Relaxed structures: Be2Zn3S4Se

A uniaxial stress strained Be2Zn3S4Se along [11-20]. Positive strain is tensile. Indices refer to the conventional cell of the ordered crystal (R3m). The atoms and the rest of the lattice relaxed, so that the only stress is the imposed one.

Be2Zn3S4Se (R3m), relaxed in PBEsol (VASP):
{"group": "R3m", "cell": {"a": 3.683, "c": 45.37}, "sites": [["Be", "3a", 0, 0, 0.2674], ["Be", "3a", 0, 0, 0.7301], ["S", "3a", 0, 0, 0.2215], ["S", "3a", 0, 0, 0.4853], ["S", "3a", 0, 0, 0.6841], ["S", "3a", 0, 0, 0.9475], ["Se", "3a", 0, 0, 0.0797], ["Zn", "3a", 0, 0, 0.1332], ["Zn", "3a", 0, 0, 0.5361], ["Zn", "3a", 0, 0, 0.9984]]}

Be2Zn3S4Se (R3m), +0.8% uniaxial strain along [11-20], relaxed in PBEsol (VASP):
{"group": "Cm", "cell": {"a": 6.36, "b": 3.712, "c": 15.253, "beta": 98.04}, "sites": [["Be", "2a", 0.2292, 0.5, 0.1905], ["Be", "2a", 0.2668, 0, 0.8021], ["S", "2a", 0.1815, 0.5, 0.0521], ["S", "2a", 0.2216, 0, 0.6643], ["S", "2a", 0.4467, 0.5, 0.8425], ["S", "2a", 0.4881, 0, 0.4558], ["Se", "2a", 0.0798, 0, 0.2391], ["Zn", "2a", 0.0378, 0.5, 0.6085], ["Zn", "2a", 0.1343, 0, 0.3997], ["Zn", "2a", 0.4975, 0.5, 0.9955]]}

Be2Zn3S4Se (R3m), +1.6% uniaxial strain along [11-20], relaxed in PBEsol (VASP):
{"group": "Cm", "cell": {"a": 6.341, "b": 3.742, "c": 15.234, "beta": 98.08}, "sites": [["Be", "2a", 0.2283, 0.5, 0.1905], ["Be", "2a", 0.2662, 0, 0.8021], ["S", "2a", 0.1788, 0.5, 0.0519], ["S", "2a", 0.2218, 0, 0.6642], ["S", "2a", 0.4458, 0.5, 0.8424], ["S", "2a", 0.4909, 0, 0.4557], ["Se", "2a", 0.0799, 0, 0.239], ["Zn", "2a", 0.0397, 0.5, 0.6086], ["Zn", "2a", 0.1355, 0, 0.3999], ["Zn", "2a", 0.4964, 0.5, 0.9957]]}

Be2Zn3S4Se (R3m), +2.4% uniaxial strain along [11-20], relaxed in PBEsol (VASP):
{"group": "Cm", "cell": {"a": 6.322, "b": 3.771, "c": 15.215, "beta": 98.12}, "sites": [["Be", "2a", 0.2274, 0.5, 0.1906], ["Be", "2a", 0.2657, 0, 0.8021], ["S", "2a", 0.1761, 0.5, 0.0518], ["S", "2a", 0.2221, 0, 0.664], ["S", "2a", 0.4451, 0.5, 0.8423], ["S", "2a", 0.4936, 0, 0.4556], ["Se", "2a", 0.08, 0, 0.2389], ["Zn", "2a", 0.0415, 0.5, 0.6088], ["Zn", "2a", 0.1366, 0, 0.4001], ["Zn", "2a", 0.4953, 0.5, 0.9958]]}

Be2Zn3S4Se (R3m), +2.4% uniaxial strain along [11-20], other dimensions held, relaxed in PBEsol (VASP):
{"group": "Cm", "cell": {"a": 6.379, "b": 3.771, "c": 15.272, "beta": 98.0}, "sites": [["Be", "2a", 0.2341, 0.5, 0.1981], ["Be", "2a", 0.2718, 0, 0.8095], ["S", "2a", 0.0089, 0.5, 0.5445], ["S", "2a", 0.0543, 0, 0.1576], ["S", "2a", 0.2782, 0.5, 0.3361], ["S", "2a", 0.3216, 0, 0.9483], ["Se", "2a", 0.4203, 0.5, 0.761], ["Zn", "2a", 0.0035, 0, 0.004], ["Zn", "2a", 0.3642, 0.5, 0.5998], ["Zn", "2a", 0.4598, 0, 0.3912]]}
